ScAlSb2S6 (R3m)

ScAlSb2S6 was modelled from BiInSb2Te6 (R3m; itself made from BiSb3Te6 by substitution) by replacing Te by S, then replacing In by Al, then replacing Bi by Sc.

Method
The geometry is from r2SCAN+D3(BJ) (our DFT code, 500 eV cutoff) under symmetry constraints. Values from the hybrid HSE06+D3(BJ) (our DFT code) follow a separate relaxation.

Computing times, on virtual CPUs of a shared AMD EPYC server
Method | k-points | One run
r2SCAN+D3(BJ) (our DFT code) | 8×8×8 | 2.2 min on 1 CPU
SCAN (VASP) | 8×8×8 | not given
MS1 (VASP) | 8×8×8 | not given
DD-r2SCANH (our DFT code) | 4×4×4 | 77 s on 2 CPUs
HSE06+D3(BJ) (our DFT code) | 4×4×4 | 58 s on 2 CPUs
One run is the wall time to compute the 10-atom cell from scratch, at fixed geometry with those k-points, plus any analysis of its bands, orbitals and charges, which differs between methods. One run of DD-r2SCANH (our DFT code) leaves out the run for its permittivity. Semilocal runs correct the energies, forces and stresses of HSE06+D3(BJ) (our DFT code) for a coarse k-mesh, and a single run's time leaves them out.

Spin-orbit coupling is left out of the properties listed below, though the crystal holds Sb. The formation energy's elemental references include the S8 molecule. HSE06+D3(BJ) (our DFT code): In tests on layered crystals, this functional made a layer's own lattice about 1% too small, and put the layers about 3% too close. The HSE06+D3(BJ) k-mesh is coarse, which can put its gap about 0.05 eV off.

Structure
The crystal is trigonal (R3m). Its primitive cell in JSON:
{"lattice_angstrom": [[3.7317, 0.0, 0.0], [-1.8658, -3.2317, 0.0], [0.0, 2.1545, -18.2161]], "species": ["Al", "Sb", "Sb", "S", "S", "S", "S", "S", "S", "Sc"], "fractional": [[0.2987, 0.5974, 0.8961], [0.6953, 0.3905, 0.0858], [0.803, 0.606, 0.4089], [0.6137, 0.2273, 0.841], [0.1093, 0.2186, 0.3279], [0.8906, 0.7811, 0.6716], [0.3891, 0.7782, 0.1673], [0.9941, 0.9882, 0.9823], [0.5046, 0.0092, 0.5138], [0.2018, 0.4036, 0.6053]]}

Properties
Band gap (eV): r2SCAN+D3(BJ) gives 1.24, HSE06+D3(BJ) gives 1.30
Formation energy (eV/atom): r2SCAN+D3(BJ) gives −0.991, HSE06+D3(BJ) gives −1.010
Volume per atom (Å³): r2SCAN+D3(BJ) gives 21.97, HSE06+D3(BJ) gives 20.93
Harmonic-mean electron mass (m_e): r2SCAN+D3(BJ) gives 0.593, HSE06+D3(BJ) gives 0.556

In r2SCAN+D3(BJ) the gap is indirect; the valence edge is mainly S p and Sb s; the conduction edge is mainly Sb p and S p. Local-orbital LDA in the program CP2K disagrees on the band gap, giving 0.65 eV. The hybrid DD-r2SCANH in our DFT code disagrees on the band gap, giving 1.66 eV.

Stability
At 0 K, r2SCAN+D3(BJ) finds no imaginary vibration at the zone centre, though rVV10 in our DFT code finds it unstable against strain.